CuZnO2 (Pmma)

This crystal was built from SnZnO2 (Pmma; itself made from SnO by substitution) by replacing Sn by Cu.

Method
Structure relaxed by rev-vdW-DF2 in the program VASP.

Computing times, on virtual CPUs of a shared server
Method | k-points | One run
rev-vdW-DF2 (VASP) | 7×7×8 | 3.2 min on 1 CPU
One run is the wall time to compute the 8-atom cell from scratch, at fixed geometry with those k-points, plus any analysis of its bands, orbitals and charges, which differs between methods.

An atom moved by 1.0 Å as the cell relaxed, so its bonds may not be those that it was built with. The cell's proportions changed by 38% as it relaxed. The density of states is a broadened average over interpolated bands, and can be 20% or more from the value at the Fermi level itself.

Properties
Method | Formation energy (eV/atom) | Volume per atom (Å³) | Density of states within 0.4 eV of E_F (states/eV per atom)
rev-vdW-DF2 | −0.834 | 12.53 | 0.36

It has no band gap in rev-vdW-DF2, and the states at the Fermi level are mainly Cu d and O p. Local-orbital LDA in the program CP2K disagrees on the volume per atom, giving 11.53 Å³.

Structure
The crystal is orthorhombic (Pmma). Its primitive cell in POSCAR format:
CuZnO2
1.0
5.5099 0 0
0 5.5263 0
0 0 3.2919
O Zn Cu
4 2 2
Direct
0.5 0.7485 0
0.5 0.2515 0
0 0.2515 0
0 0.7485 0
0.75 0 0.8685
0.25 0 0.1315
0.25 0.5 0.9421
0.75 0.5 0.0579